Relaxed structures: NaMgLaTeO6

In NaMgLaTeO6, one Na atom in 4 was replaced by Li or Cs. All runs used one cell of 40 atoms, in which the atoms and the lattice relaxed.

NaMgLaTeO6 (P21/m), relaxed in PBEsol (VASP):
{"group": "P2_1/m", "cell": {"a": 5.569, "b": 5.535, "c": 7.85, "beta": 90.31}, "sites": [["La", "2e", 0.2442, 0.75, 0.0015], ["Mg", "2e", 0.2522, 0.25, 0.733], ["Na", "2e", 0.2351, 0.75, 0.4994], ["O", "2e", 0.1908, 0.25, 0.005], ["O", "2e", 0.3334, 0.25, 0.4874], ["O", "4f", 0.0157, 0.0033, 0.2649], ["O", "4f", 0.4966, 0.0079, 0.1973], ["Te", "2e", 0.2562, 0.25, 0.2552]]}

Li substituting for Na in NaMgLaTeO6 (P21/m), 1 in 4, relaxed in PBEsol (VASP):
40
Lattice="-5.5595 5.5278 0.0306 -5.5595 -5.5278 0.0306 5.4807 0 7.8072" pbc="T T T"
La -4.193 -1.382 0.026
La -4.221 4.146 0.03
O -4.521 -4.085 0.09
O -4.521 1.321 0.09
O -2.803 2.719 1.547
O -2.801 -2.802 1.597
O -8.363 0.045 1.578
O -2.801 0.038 1.597
Te -4.138 -4.148 2.047
Te -4.138 1.385 2.047
Mg -6.957 -1.382 2.14
Mg -1.403 -1.382 2.123
O 0.06 0.035 2.073
O -5.5 2.729 2.103
O -5.409 -2.729 2.235
O -5.409 -0.035 2.235
Li -4.077 -1.382 3.429
O -3.695 -4.231 3.857
Na -1.325 1.439 3.933
O -3.695 1.467 3.857
O -2.066 -1.382 4.019
Na 1.29 -1.382 3.952
Na -6.884 1.325 3.964
O -1.899 4.146 4.03
O -0.199 -2.747 5.695
O -0.199 -0.016 5.695
Mg 1.323 1.392 5.722
Te -1.536 -1.382 5.827
Mg -4.236 1.372 5.753
O -0.179 2.76 5.832
Te -1.493 4.146 5.849
O -5.738 0.004 5.862
O -2.853 -2.725 6.346
O -2.853 -0.039 6.346
O 2.708 -0.05 6.271
O -2.851 2.814 6.302
La -1.454 -4.163 7.825
O -1.109 -1.382 7.797
La -1.454 1.399 7.825
O -1.172 4.146 7.822

Li substituting for Na in NaMgLaTeO6 (P21/m), 1 in 4, relaxed in r2SCAN (VASP):
40
Lattice="-5.5516 5.5256 0.0288 -5.5516 -5.5256 0.0288 5.4754 0 7.8098" pbc="T T T"
La -4.206 4.144 0.026
O -4.497 -4.1 0.101
O -4.497 1.337 0.101
O -2.813 -2.8 1.627
O -2.813 0.038 1.627
O -8.358 0.051 1.61
O -2.807 2.711 1.581
Te -4.138 -4.147 2.054
Mg -1.394 -1.381 2.124
O 0.065 0.038 2.089
Te -4.138 1.384 2.054
O -5.487 2.724 2.118
O -5.418 -2.749 2.213
Mg -6.944 -1.381 2.154
O -5.418 -0.014 2.213
Li -4.009 -1.381 3.429
O -3.712 -4.208 3.854
Na 1.295 -1.381 3.943
O -3.712 1.445 3.854
Na -1.335 1.439 3.943
O -2.031 -1.381 4.02
Na -6.887 1.324 3.972
O -1.886 4.144 4.035
O -0.193 -2.735 5.695
O -0.193 -0.028 5.695
Mg -4.232 1.37 5.746
Mg 1.32 1.393 5.717
Te -1.525 -1.381 5.819
O -5.733 -0.005 5.848
O -0.181 2.768 5.819
Te -1.488 4.144 5.842
O 2.714 -0.055 6.248
O -2.835 -2.719 6.314
O -2.835 -0.044 6.314
O -2.838 2.817 6.277
La -1.452 -4.16 7.832
O -1.126 -1.381 7.784
La 1.284 -1.381 7.827
La -1.452 1.397 7.832
O -1.178 4.144 7.81

Cs substituting for Na in NaMgLaTeO6 (P21/m), 1 in 4, relaxed in PBEsol (VASP):
40
Lattice="-5.6028 5.5745 -0.0082 -5.6028 -5.5745 -0.0082 5.5784 0 7.9661" pbc="T T T"
O -4.446 -4.212 0.012
La -4.254 -1.394 -0.006
O -4.446 1.425 0.012
La -4.251 4.181 -0.004
O -2.852 -2.848 1.636
O -8.44 0.021 1.563
O -2.852 0.061 1.636
O -2.837 2.766 1.571
O -5.612 -2.907 1.948
O 0.072 -0.017 1.937
O -5.612 0.12 1.948
O -5.531 2.804 1.929
Te -4.194 -4.228 1.973
Te -4.194 1.441 1.973
Mg -7.052 -1.394 2.1
Mg -1.405 -1.394 2.089
O -3.902 -4.343 3.838
O -3.902 1.556 3.838
Na 1.261 -1.394 3.947
Cs -4.227 -1.394 3.977
Na -6.99 1.366 3.977
Na -1.388 1.421 3.985
O -1.405 -1.394 4.102
O -1.785 4.181 4.111
Mg -4.201 1.415 5.846
Mg 1.402 1.372 5.854
Te -1.381 -1.394 5.983
O -5.762 0.019 5.987
O -0.16 2.768 5.995
Te -1.481 4.181 5.975
O -0.044 -2.76 6.062
O -0.044 -0.027 6.062
O -2.754 -2.749 6.296
O -2.754 -0.038 6.296
O 2.78 -0.053 6.386
O -2.822 2.84 6.378
O -1.169 -1.394 7.947
O -1.176 4.181 7.933
La -1.369 -4.182 7.953
La -1.369 1.395 7.953

Cs substituting for Na in NaMgLaTeO6 (P21/m), 1 in 4, relaxed in r2SCAN (VASP):
40
Lattice="-5.5993 5.5794 -0.0094 -5.5993 -5.5794 -0.0094 5.5767 0 7.9688" pbc="T T T"
O -4.411 -4.213 0.022
La -4.241 -1.395 -0.003
O -4.411 1.424 0.022
O -8.443 0.022 1.596
O -2.844 2.767 1.606
O -2.854 -2.866 1.674
O -2.854 0.076 1.674
O -5.603 -2.921 1.945
O 0.073 -0.01 1.926
O -5.603 0.131 1.945
O -5.527 2.8 1.917
Te -4.194 -4.238 1.979
Te -4.194 1.448 1.979
Mg -7.05 -1.395 2.102
Mg -1.394 -1.395 2.096
O -3.94 -4.356 3.834
O -3.94 1.567 3.834
Cs -4.217 -1.395 3.975
Na 1.265 -1.395 3.954
Na -6.986 1.363 3.982
Na -1.386 1.427 3.992
O -1.375 -1.395 4.107
O -1.756 4.185 4.116
Mg -4.2 1.423 5.842
Mg 1.399 1.367 5.851
Te -1.37 -1.395 5.975
O -5.76 0.007 5.995
O -0.161 2.783 6.005
Te -1.481 4.185 5.97
O -0.041 -2.753 6.061
O -0.041 -0.037 6.061
O -2.735 -2.748 6.26
O 2.785 -0.059 6.349
O -2.735 -0.042 6.26
O -2.814 2.848 6.339
O -1.191 -1.395 7.933
O -1.214 4.185 7.923
La -1.373 -4.185 7.956
La -1.373 1.396 7.956
La 1.332 4.185 7.959
